Relaxed structures: Fe2Si

In Fe2Si, one Fe atom in 24 (next to 3 Fe and 5 Si) was replaced by Al, Cr or Cu. All runs used one cell of 36 atoms, in which the atoms and the lattice relaxed.

Al substituting for Fe (next to 3 Fe and 5 Si) in Fe2Si (P-3m1), 1 in 24, spin-polarized, relaxed in PBEsol:
{"group": "P31m", "cell": {"a": 6.748, "c": 9.626}, "sites": [["Al", "1a", 0, 0, 0.9084], ["Fe", "1a", 0, 0, 0.4081], ["Fe", "2b", "1/3", "2/3", 0.4123], ["Fe", "2b", "1/3", "2/3", 0.9111], ["Fe", "3c", 0, 0.3187, 0.7531], ["Fe", "3c", 0, 0.332, 0.0036], ["Fe", "3c", 0, 0.333, 0.5005], ["Fe", "3c", 0, 0.335, 0.2514], ["Fe", "3c", 0, 0.6636, 0.5888], ["Fe", "3c", 0, 0.669, 0.087], ["Si", "1a", 0, 0, 0.1694], ["Si", "1a", 0, 0, 0.6432], ["Si", "2b", "1/3", "2/3", 0.1608], ["Si", "2b", "1/3", "2/3", 0.6596], ["Si", "3c", 0, 0.6455, 0.8361], ["Si", "3c", 0, 0.6654, 0.3406]]}

Cr substituting for Fe (next to 3 Fe and 5 Si) in Fe2Si (P-3m1), 1 in 24, spin-polarized, relaxed in PBEsol (doubtful):
{"group": "P31m", "cell": {"a": 6.734, "c": 9.563}, "sites": [["Cr", "1a", 0, 0, 0.0825], ["Fe", "1a", 0, 0, 0.588], ["Fe", "2b", "1/3", "2/3", 0.0883], ["Fe", "2b", "1/3", "2/3", 0.5889], ["Fe", "3c", 0, 0.332, 0.9113], ["Fe", "3c", 0, 0.3338, 0.4119], ["Fe", "3c", 0, 0.6655, 0.7501], ["Fe", "3c", 0, 0.6668, 0.5004], ["Fe", "3c", 0, 0.6681, 0.0001], ["Fe", "3c", 0, 0.6691, 0.2505], ["Si", "1a", 0, 0, 0.3407], ["Si", "1a", 0, 0, 0.8334], ["Si", "2b", "1/3", "2/3", 0.3404], ["Si", "2b", "1/3", "2/3", 0.8404], ["Si", "3c", 0, 0.3335, 0.6606], ["Si", "3c", 0, 0.34, 0.1615]]}

Cu substituting for Fe (next to 3 Fe and 5 Si) in Fe2Si (P-3m1), 1 in 24, spin-polarized, relaxed in PBEsol:
{"group": "P31m", "cell": {"a": 6.732, "c": 9.59}, "sites": [["Cu", "1a", 0, 0, 0.8988], ["Fe", "1a", 0, 0, 0.4083], ["Fe", "2b", "1/3", "2/3", 0.412], ["Fe", "2b", "1/3", "2/3", 0.9122], ["Fe", "3c", 0, 0.3298, 0.0019], ["Fe", "3c", 0, 0.3311, 0.7512], ["Fe", "3c", 0, 0.333, 0.2512], ["Fe", "3c", 0, 0.3337, 0.5005], ["Fe", "3c", 0, 0.665, 0.0897], ["Fe", "3c", 0, 0.6665, 0.589], ["Si", "1a", 0, 0, 0.1599], ["Si", "1a", 0, 0, 0.6491], ["Si", "2b", "1/3", "2/3", 0.161], ["Si", "2b", "1/3", "2/3", 0.6603], ["Si", "3c", 0, 0.659, 0.84], ["Si", "3c", 0, 0.6661, 0.3406]]}
